Monoclinic Ni2Sn2Sb from first principles

The starting structure is a calculated one from the Alexandria database (agm005949506).

The geometry is from r2SCAN (our DFT code, 500 eV cutoff) under symmetry constraints. Single-point runs followed with the hybrid HSE06 (our DFT code). Values from PBEsol (our DFT code) and the machine-learned potential PET-OMat-S follow a separate relaxation.

Computing times, on virtual CPUs of a shared AMD EPYC server
Method | k-points | One run
r2SCAN (our DFT code) | 8×6×4 | 2.4 min on 1 CPU
r2SCAN (VASP) | 8×6×4 | not given
PBEsol (our DFT code) | 8×6×4 | 91 s on 1 CPU
r2SCAN+rVV10 (our DFT code) | 8×6×4 | 92 s on 4 CPUs
r2SCAN-L (VASP) | 8×6×4 | not given
HSEsol (our DFT code) | 8×6×4 | 2 min on 8 CPUs
HSE06 (our DFT code) | 8×6×4 | 88 s on 8 CPUs
PET-OMat-S | n/a | under 1 s on 1 CPU
One run is the wall time to compute the 10-atom cell from scratch, at fixed geometry with those k-points, plus any analysis of its bands, orbitals and charges, which differs between methods.

The properties listed below are for a state with no moment on Ni. HSE06 tends to make a metal's bands too wide and its moments too large, so a GGA is often nearer to measurement. The density of states is a broadened average over interpolated bands, and can be 20% or more from the value at the Fermi level itself.

data_Ni2Sn2Sb
_symmetry_space_group_name_H-M 'P21/m'
_symmetry_Int_Tables_number 11
_cell_length_a 5.168
_cell_length_b 4.003
_cell_length_c 9.14
_cell_angle_alpha 90
_cell_angle_beta 95.56
_cell_angle_gamma 90
loop_
_atom_site_label
_atom_site_fract_x
_atom_site_fract_y
_atom_site_fract_z
Ni1 0.1453 0.25 0.4677
Ni2 0.272 0.25 0.1643
Sn1 0.6111 0.25 0.3885
Sn2 0.7311 0.25 0.0404
Sb1 0.0422 0.75 0.2763

Formation energy (eV/atom): r2SCAN gives −0.059, PBEsol gives −0.178, PET-OMat-S gives −0.121
Volume per atom (Å³): r2SCAN gives 18.82, PBEsol gives 18.50, PET-OMat-S gives 19.44
Bulk modulus (GPa): PBEsol gives 100, PET-OMat-S gives 82
Density of states at E_F (states/eV per atom): r2SCAN gives 0.40, HSE06 gives 0.32, PBEsol gives 0.42
Highest phonon at Γ (cm⁻¹): PBEsol gives 228, PET-OMat-S gives 206

It has no band gap in r2SCAN. It has none in HSEsol or HSE06 either.

At 0 K, PBEsol finds no imaginary vibration at the zone centre.